Relaxed structures: In2Al3As2Sb3

In In2Al3As2Sb3, every Al atom was replaced by B or Ga. Each began in the structure of In2Al3As2Sb3, and the atoms and the lattice relaxed within its symmetry.

In2Ga3As2Sb3 (Cm), held on the lattice of In2Al3As2Sb3, relaxed in PBEsol (VASP):
{"group": "Cm", "cell": {"a": 14.249, "b": 4.325, "c": 10.603, "beta": 119.54}, "sites": [["As", "2a", 0.0057, 0, 0.7557], ["As", "2a", 0.2938, 0.5, 0.9343], ["Ga", "2a", 0.1982, 0, 0.8125], ["Ga", "2a", 0.4175, 0, 0.6255], ["Ga", "2a", 0.4812, 0.5, 0.9729], ["In", "2a", 0.1073, 0.5, 0.4009], ["In", "2a", 0.2974, 0.5, 0.1857], ["Sb", "2a", 0.0814, 0.5, 0.1216], ["Sb", "2a", 0.2169, 0, 0.5755], ["Sb", "2a", 0.4006, 0, 0.3655]]}
